Y2RhNiAl (Imm2)

The starting structure is a calculated one from the Open Quantum Materials Database.

Method
r2SCAN: meta-GGA DFT (our DFT code), gave the structure
HSE06: hybrid DFT (our DFT code), at the r2SCAN geometry
PBEsol: plane-wave DFT (our DFT code), relaxed for itself
PET-OMat-S: machine-learned potential, relaxed for itself

Computing times, on virtual CPUs of a shared AMD EPYC server
Method | k-points | One run
r2SCAN (our DFT code) | 11×11×11 | 2.2 min on 1 CPU
r2SCAN (VASP) | 11×11×11 | not given
PBEsol (our DFT code) | 11×11×11 | 64 s on 1 CPU
mBEEF (VASP) | 11×11×11 | not given
r2SCAN+rVV10 (our DFT code) | 11×11×11 | 75 s on 1 CPU
HSE06 (our DFT code) | 10×10×10 | 3 min on 8 CPUs
PET-OMat-S | n/a | under 1 s on 1 CPU
One run is the wall time to compute the 5-atom cell from scratch, at fixed geometry with those k-points, plus any analysis of its bands, orbitals and charges, which differs between methods.

The properties listed below are for a state with no moment on Ni. HSE06 tends to make a metal's bands too wide and its moments too large, so a GGA is often nearer to measurement. The density of states is a broadened average over interpolated bands, and can be 20% or more from the value at the Fermi level itself.

Structure
The crystal is orthorhombic (Imm2). Its primitive cell in POSCAR format:
Y2RhNiAl
1.0
-2.0746 4.1988 2.782
2.0746 -4.1988 2.782
2.0746 4.1988 -2.782
Al Ni Y Rh
1 1 2 1
Direct
0.9942 0.4942 0.5
0.7472 0.7472 0
0.6994 0.9982 0.7012
0.297 0.9982 0.2988
0.2686 0.2686 0

Stability
At 0 K, PBEsol finds no imaginary vibration at the zone centre.

Properties
Property | Method and value
Formation energy (eV/atom) | r2SCAN gives −0.743, PBEsol gives −0.707, PET-OMat-S gives −0.729
Volume per atom (Å³) | r2SCAN gives 19.39, PBEsol gives 18.89, PET-OMat-S gives 19.59
Bulk modulus (GPa) | PBEsol gives 108, PET-OMat-S gives 96
Density of states at E_F (states/eV per atom) | r2SCAN gives 0.72, HSE06 gives 0.58, PBEsol gives 0.77
Shear modulus (GPa) | PBEsol gives 35, PET-OMat-S gives 33
Debye temperature from elasticity (K) | PBEsol gives 294, PET-OMat-S gives 285
Highest phonon at Γ (cm⁻¹) | PBEsol gives 320, PET-OMat-S gives 307

It has no band gap in r2SCAN. It has none in HSE06 either.